Relaxed structures: InBN2

In InBN2, every N atom was replaced by P, As or Sb. Each began in the structure of InBN2, and the atoms and the lattice relaxed within its symmetry.

InBN2 (P-4m2), relaxed in r2SCAN+D3(BJ) (VASP):
{"group": "P-4m2", "cell": {"a": 2.924, "c": 4.652}, "sites": [["B", "1a", 0, 0, 0], ["In", "1c", 0.5, 0.5, 0.5], ["N", "2g", 0, 0.5, 0.1731]]}

InBAs2 (P-4m2), relaxed in PBEsol (VASP):
{"group": "P-4m2", "cell": {"a": 3.736, "c": 5.755}, "sites": [["As", "2g", 0, 0.5, 0.1926], ["B", "1a", 0, 0, 0], ["In", "1c", 0.5, 0.5, 0.5]]}

InBSb2 (P-4m2), relaxed in r2SCAN+D3(BJ) (VASP):
{"group": "P-4m2", "cell": {"a": 4.074, "c": 6.168}, "sites": [["B", "1a", 0, 0, 0], ["In", "1c", 0.5, 0.5, 0.5], ["Sb", "2g", 0, 0.5, 0.2002]]}
